Computed properties of CsK3Li2Sb2 (Pm)

This crystal was modelled from K2LiBi (Cmcm) by replacing Bi by Sb, then replacing 25% of the K by Cs in an ordered pattern.

How was it computed?
The geometry is from HSE06 (VASP, 520 eV cutoff) under symmetry constraints. Single-point runs followed with TASK (GPAW). Values from r2SCAN (VASP) and the machine-learned potential PET-MAD-S 1.6 follow a separate relaxation.

Computing times, on virtual CPUs of a shared AMD EPYC server
Method | k-points | One run
HSE06 (VASP) | 3×3×3 | not given
r2SCAN (VASP) | 4×4×4 | not given
TASK (GPAW) | 4×4×4 | 4.8 min on 6 CPUs
r2SCANh (VASP) | 2×2×3 | not given
PET-MAD-S 1.6 | n/a | under 1 s on 1 CPU
One run is the wall time to compute the 8-atom cell from scratch, at fixed geometry with those k-points, plus any analysis of its bands, orbitals and charges, which differs between methods. Semilocal runs correct the energies, forces and stresses of HSE06 (VASP) for a coarse k-mesh, and a single run's time leaves them out.

Spin-orbit coupling is left out of the properties listed below, though the crystal holds Sb. TASK is a meta-GGA for band gaps, whose exchange depends strongly on the kinetic energy density, with LDA correlation. The HSE06 k-mesh is coarse, which can put its gap about 0.05 eV off.

Where are the atoms?
Monoclinic, Pm (No. 6), with a = 6.681 Å, b = 6.350 Å, c = 7.315 Å, β = 102.8°
Li 2c (0.998, 0.249, 0.998)
Cs 1b (0.553, 1/2, 0.195)
K 1a (0.457, 0, 0.808), 1a (0.797, 0, 0.482), 1b (0.203, 1/2, 0.522)
Sb 1b (0.765, 1/2, 0.742), 1a (0.228, 0, 0.256)

What is known of its stability?
At 0 K, PET-MAD-S 1.6 finds no imaginary vibration in a supercell of 64 atoms. Its HSE06 energy of mixing from K2LiSb and Cs2LiSb in the Cmcm structure is +11 meV/atom.

What does the calculation predict?
Property | Method and value
Band gap (eV) | HSE06 gives 1.38, r2SCAN gives 1.26, TASK gives 2.44
Formation energy (eV/atom) | HSE06 gives −0.534, r2SCAN gives −0.609, PET-MAD-S 1.6 gives −0.601
Volume per atom (Å³) | HSE06 gives 37.82, r2SCAN gives 37.69, PET-MAD-S 1.6 gives 37.53
Bulk modulus (GPa) | PET-MAD-S 1.6 gives 14
Harmonic-mean electron mass (m_e) | r2SCAN gives 0.218

In HSE06 the gap is indirect; the conduction edge is mainly Sb s and K s.